Relaxed structures: NaHZr2O5

In NaHZr2O5, every Zr atom was replaced by Mn, Sn or Hf. Each began in the structure of NaHZr2O5, and the atoms and the lattice relaxed within its symmetry.

NaHZr2O5 (Cm), unstable to distortion according to a learned potential, relaxed in PBE:
{"group": "Cm", "cell": {"a": 18.081, "b": 3.845, "c": 3.433, "beta": 96.4}, "sites": [["H", "2a", 0.4737, 0.5, 0.2386], ["Na", "2a", 0.0392, 0.5, 0.7591], ["O", "2a", 0.1666, 0.5, 0.7644], ["O", "2a", 0.2696, 0, 0.3257], ["O", "2a", 0.3171, 0.5, 0.8527], ["O", "2a", 0.4228, 0, 0.4138], ["O", "2a", 0.4748, 0.5, 0.956], ["Zr", "2a", 0.2305, 0.5, 0.3025], ["Zr", "2a", 0.3707, 0, 0.8822]]}

NaHHf2O5 (Cm), unstable to distortion according to a learned potential, relaxed in PBE:
{"group": "Cm", "cell": {"a": 18.044, "b": 3.833, "c": 3.41, "beta": 96.26}, "sites": [["H", "2a", 0.4734, 0.5, 0.2386], ["Hf", "2a", 0.2308, 0.5, 0.304], ["Hf", "2a", 0.3706, 0, 0.8817], ["Na", "2a", 0.0393, 0.5, 0.758], ["O", "2a", 0.1669, 0.5, 0.7665], ["O", "2a", 0.2696, 0, 0.3266], ["O", "2a", 0.3173, 0.5, 0.853], ["O", "2a", 0.4231, 0, 0.4127], ["O", "2a", 0.474, 0.5, 0.9539]]}

NaHSn2O5 (Cm), held on the lattice of NaHZr2O5, relaxed in PBE:
{"group": "Cm", "cell": {"a": 18.079, "b": 3.846, "c": 3.433, "beta": 96.31}, "sites": [["H", "2a", 0.4766, 0.5, 0.2632], ["Na", "2a", 0.0388, 0.5, 0.7487], ["O", "2a", 0.1642, 0.5, 0.7366], ["O", "2a", 0.2675, 0, 0.3001], ["O", "2a", 0.3162, 0.5, 0.8481], ["O", "2a", 0.4212, 0, 0.4333], ["O", "2a", 0.4834, 0.5, 0.9863], ["Sn", "2a", 0.2284, 0.5, 0.2757], ["Sn", "2a", 0.3689, 0, 0.903]]}
